Relaxed structures: MgSiN2

In MgSiN2, one Mg atom in 8 was replaced by Sr or Lu. All runs used one cell of 32 atoms, in which the atoms and the lattice relaxed.

Sr substituting for Mg in MgSiN2 (Pna21), 1 in 8, relaxed in HSE06 (our DFT code):
32
Lattice="-5.2939 -0.0025 -5.0467 5.2838 -0.003 -5.0361 -0.0048 -6.5724 -5.045" pbc="T T T"
N 0.562 -5.604 -12.704
Si -0.365 -4.141 -12.465
N -2.704 -5.934 -10.878
N 2.502 -5.953 -10.753
N -0.217 -3.943 -10.745
Mg 0.491 -5.762 -10.117
Mg -2.16 -4.082 -10.094
Mg 3.018 -4.017 -10.081
Si 0.341 -2.479 -10.051
N 0.241 -2.635 -8.315
N -2.36 -0.64 -8.31
N -2.095 -4.331 -7.987
N 3.252 -4.305 -7.976
N 0.595 -5.515 -7.896
Mg -3.089 -2.483 -7.576
Mg 2.182 -2.476 -7.558
Si 2.328 -5.747 -7.532
Si -0.401 -4.058 -7.547
Si -2.997 -5.755 -7.445
Mg -0.472 -0.858 -7.401
N -0.419 -3.685 -5.867
N 4.573 -1.258 -5.595
N -3.248 -2.184 -5.454
N 2.007 -2.284 -5.437
N -0.549 -0.989 -5.276
Sr 0.314 -5.773 -5.032
Si 0.337 -2.454 -4.962
Si 2.994 -0.899 -5.004
Si -2.262 -0.789 -4.969
N 0.277 -2.754 -3.236
N -2.447 -0.605 -3.241
Mg -0.462 -0.854 -2.64

Sr substituting for Mg in MgSiN2 (Pna21), 1 in 8, relaxed in PBEsol (VASP):
32
Lattice="-5.3008 -0.0015 -5.0552 5.2909 -0.0051 -5.0447 -0.0027 -6.592 -5.0542" pbc="T T T"
N 0.558 -5.628 -12.732
Si -0.364 -4.155 -12.49
N -2.706 -5.947 -10.892
N 2.506 -5.967 -10.771
N -0.215 -3.959 -10.762
Mg 0.491 -5.78 -10.129
Mg -2.164 -4.092 -10.11
Mg 3.019 -4.031 -10.096
Si 0.345 -2.484 -10.071
N 0.245 -2.639 -8.327
N -2.364 -0.644 -8.319
N -2.102 -4.341 -8.004
N 3.254 -4.316 -7.991
N 0.592 -5.537 -7.913
Si -0.401 -4.074 -7.565
Mg -3.088 -2.491 -7.586
Mg 2.191 -2.486 -7.569
Si -3.003 -5.771 -7.46
Si 2.33 -5.764 -7.545
Mg -0.47 -0.863 -7.412
N -0.421 -3.7 -5.877
N 4.584 -1.26 -5.611
N -3.247 -2.194 -5.464
N 2.015 -2.295 -5.448
N -0.544 -0.989 -5.284
Sr 0.316 -5.79 -5.043
Si 0.338 -2.464 -4.971
Si 3 -0.9 -5.013
Si -2.264 -0.793 -4.978
N 0.28 -2.758 -3.24
N -2.451 -0.61 -3.244
Mg -0.459 -0.856 -2.645

Lu substituting for Mg in MgSiN2 (Pna21), 1 in 8, spin-polarized, relaxed in HSE06 (our DFT code):
32
Lattice="-5.3022 -0.0116 -4.9725 5.3366 -0.0022 -5.0089 0.0113 -6.5229 -4.9997" pbc="T T T"
N 0.622 -5.527 -12.844
Si -0.309 -4.098 -12.415
N -2.754 -5.888 -10.72
N 2.428 -5.919 -10.67
N -0.183 -3.929 -10.68
Mg 0.498 -5.721 -9.95
Mg -2.13 -4.041 -9.976
Mg 3.106 -4.04 -10.009
Si 0.4 -2.501 -9.912
N 0.272 -2.694 -8.187
N -2.332 -0.64 -8.185
N -2.087 -4.277 -7.885
N 3.3 -4.262 -7.903
N 0.668 -5.509 -7.81
Si 2.388 -5.697 -7.476
Mg -3.088 -2.452 -7.476
Mg 2.212 -2.481 -7.496
Si -2.998 -5.711 -7.404
Si -0.398 -4.122 -7.396
Mg -0.406 -0.846 -7.427
N -0.312 -3.736 -5.698
N -3.246 -2.207 -5.361
N 2.06 -2.249 -5.378
N 4.677 -1.164 -5.429
N -0.554 -0.979 -5.299
Lu 0.397 -5.76 -5.193
Si 0.382 -2.397 -4.894
Si 3.023 -0.854 -4.945
Si -2.257 -0.811 -4.906
N 0.276 -2.639 -3.174
N -2.436 -0.628 -3.187
Mg -0.493 -0.805 -2.532

Lu substituting for Mg in MgSiN2 (Pna21), 1 in 8, spin-polarized, relaxed in PBEsol (our DFT code):
32
Lattice="-5.2938 -0.0004 -4.9965 5.3155 0.0045 -5.0195 0.0079 -6.5488 -5.0053" pbc="T T T"
N 0.604 -5.557 -12.875
Si -0.333 -4.119 -12.461
N -2.776 -5.903 -10.724
N 2.456 -5.912 -10.694
N -0.186 -3.923 -10.717
Mg 0.49 -5.729 -9.976
Mg -2.141 -4.044 -10.015
Mg 3.088 -4.037 -9.998
Si 0.399 -2.478 -9.96
N 0.265 -2.663 -8.227
N -2.364 -0.63 -8.205
N -2.084 -4.296 -7.916
N 3.249 -4.276 -7.892
N 0.604 -5.529 -7.795
Si 2.341 -5.722 -7.462
Si -0.397 -4.086 -7.451
Mg -3.086 -2.466 -7.498
Mg 2.206 -2.471 -7.504
Mg -0.422 -0.826 -7.452
Si -2.995 -5.733 -7.429
N -0.321 -3.762 -5.74
N 4.673 -1.137 -5.458
N -3.222 -2.214 -5.385
N 2.06 -2.246 -5.395
N -0.546 -0.976 -5.321
Lu 0.375 -5.77 -5.178
Si 0.378 -2.414 -4.922
Si -2.255 -0.805 -4.914
Si 3.014 -0.839 -4.949
N 0.27 -2.68 -3.2
N -2.41 -0.632 -3.185
Mg -0.463 -0.842 -2.557

Lu substituting for Mg in MgSiN2 (Pna21), 1 in 8, spin-polarized, relaxed in r2SCAN (our DFT code):
32
Lattice="-5.31 -0.0134 -4.9766 5.3462 -0.0049 -5.0148 0.0127 -6.5257 -5.0077" pbc="T T T"
N 0.623 -5.53 -12.867
Si -0.308 -4.099 -12.428
N -2.766 -5.894 -10.733
N 2.43 -5.927 -10.688
N -0.185 -3.935 -10.692
Mg 0.502 -5.728 -9.967
Mg -2.134 -4.045 -9.988
Mg 3.114 -4.049 -10.024
Si 0.403 -2.509 -9.917
N 0.274 -2.704 -8.192
N -2.33 -0.644 -8.193
N -2.093 -4.277 -7.896
N 3.309 -4.264 -7.915
N 0.678 -5.516 -7.834
Si 2.394 -5.701 -7.49
Mg -3.092 -2.454 -7.485
Mg 2.215 -2.486 -7.506
Si -3.003 -5.714 -7.416
Si -0.4 -4.139 -7.398
Mg -0.404 -0.852 -7.439
N -0.306 -3.743 -5.697
N 2.066 -2.25 -5.385
N -3.25 -2.214 -5.367
N 4.691 -1.163 -5.43
N -0.557 -0.981 -5.31
Lu 0.405 -5.759 -5.195
Si 0.386 -2.397 -4.897
Si 3.032 -0.855 -4.949
Si -2.26 -0.816 -4.912
N 0.278 -2.632 -3.175
N -2.441 -0.629 -3.191
Mg -0.496 -0.796 -2.53

Lu substituting for Mg in MgSiN2 (Pna21), 1 in 8, spin-polarized, relaxed in r2SCAN+rVV10 (our DFT code):
32
Lattice="-5.2994 -0.0133 -4.9672 5.3358 -0.0044 -5.0056 0.0126 -6.5186 -4.998" pbc="T T T"
N 0.62 -5.526 -12.844
Si -0.308 -4.095 -12.405
N -2.76 -5.886 -10.711
N 2.425 -5.918 -10.665
N -0.185 -3.931 -10.67
Mg -2.131 -4.04 -9.97
Mg 3.105 -4.043 -10.005
Mg 0.499 -5.721 -9.947
Si 0.404 -2.505 -9.9
N 0.274 -2.699 -8.175
N -2.324 -0.644 -8.175
N -2.092 -4.271 -7.883
N 3.3 -4.257 -7.902
N 0.673 -5.511 -7.818
Si 2.388 -5.694 -7.476
Mg -3.083 -2.451 -7.471
Mg 2.214 -2.483 -7.492
Si -2.998 -5.708 -7.401
Si -0.4 -4.133 -7.385
Mg -0.4 -0.85 -7.425
N -0.308 -3.739 -5.685
N -3.241 -2.212 -5.358
N 2.064 -2.249 -5.377
N 4.684 -1.161 -5.423
N -0.553 -0.978 -5.3
Lu 0.403 -5.752 -5.183
Si 0.386 -2.395 -4.888
Si 3.027 -0.854 -4.94
Si -2.255 -0.814 -4.903
N 0.278 -2.629 -3.167
N -2.436 -0.63 -3.183
Mg -0.492 -0.796 -2.526
